Relaxed structures: LuGaO3

In LuGaO3, every Lu atom was replaced by Sc, In or Bi. Each began in the structure of LuGaO3, and the atoms and the lattice relaxed within its symmetry.

BiGaO3 (P63/mmc), unstable to distortion according to a learned potential, relaxed in PBEsol (VASP):
{"group": "P6_3/mmc", "cell": {"a": 3.59, "c": 12.049}, "sites": [["Bi", "2a", 0, 0, 0], ["Ga", "2c", "1/3", "2/3", 0.25], ["O", "2b", 0, 0, 0.25], ["O", "4f", "1/3", "2/3", 0.0937]]}

InGaO3 (P63/mmc), held on the lattice of LuGaO3, relaxed in PBEsol (VASP):
{"group": "P6_3/mmc", "cell": {"a": 3.418, "c": 11.564}, "sites": [["Ga", "2c", "1/3", "2/3", 0.25], ["In", "2a", 0, 0, 0], ["O", "2b", 0, 0, 0.25], ["O", "4f", "1/3", "2/3", 0.0846]]}
